Crystal record: TaSn3S5Te2Se (Pm)

TaSn3S5Te2Se was derived from VSn3S5Se3 (Pm; itself made from SnS2 by substitution) by replacing V by Ta, then replacing 66.7% of the Se by Te in an ordered pattern.

How was it computed?
Our DFT code relaxed the cell in r2SCAN+rVV10, with our DFT code's soft PAW datasets, plane waves to 500 eV, Gaussian smearing of 0.1 eV. That geometry also served for the hybrid HSE06 (our DFT code). A copy was also relaxed with rVV10 (our DFT code).

Computing times, on virtual CPUs of a shared AMD EPYC server
Method | k-points | One run
r2SCAN+rVV10 (our DFT code) | 5×8×2 | 74 s on 2 CPUs
rVV10 (our DFT code) | 5×8×2 | 81 s on 1 CPU
r2SCAN (VASP) | 5×8×2 | not given
HSE06 (our DFT code) | 5×8×2 | 2.2 min on 4 CPUs
One run is the wall time to compute the 12-atom cell from scratch, at fixed geometry with those k-points, plus any analysis of its bands, orbitals and charges, which differs between methods.

The formation energy's elemental references include the S8 molecule. HSE06 tends to make a metal's bands too wide and its moments too large, so a GGA is often nearer to measurement. The density of states is a broadened average over interpolated bands, and can be 20% or more from the value at the Fermi level itself.

Where are the atoms?
The crystal is monoclinic (Pm). Its primitive cell in extended XYZ format, in Å:
12
Lattice="6.2741 0 0.0768 0 3.7354 0 0.1536 0 13.2778" pbc="T T T"
S 4.94 0 11.035
S 5.13 1.868 7.905
S 4.911 0 4.697
S 1.646 1.868 5.311
S 1.379 0 2.26
Ta 6.105 1.868 10.016
Se 1.584 1.868 11.97
Te 1.819 0 8.995
Te 4.372 1.868 1.24
Sn 0.021 0 0.066
Sn 0.363 0 6.531
Sn 6.221 1.868 3.463

What is known of its stability?
At 0 K, r2SCAN+rVV10 finds no imaginary vibration at the zone centre. Its r2SCAN+rVV10 energy of mixing from TaSn3S5Se3 and TaSn3S5Te3 in the Pm structure is +5 meV/atom.

What does the calculation predict?
Property | r2SCAN+rVV10 | HSE06 | rVV10
Formation energy (eV/atom) | −0.558 | n/a | −0.472
Volume per atom (Å³) | 25.93 | n/a | 26.72
Bulk modulus (GPa) | n/a | n/a | 29
Density of states within 0.4 eV of E_F (states/eV per atom) | 0.20 | 0.14 | 0.29

It has no band gap in r2SCAN+rVV10. It has none in HSE06 either.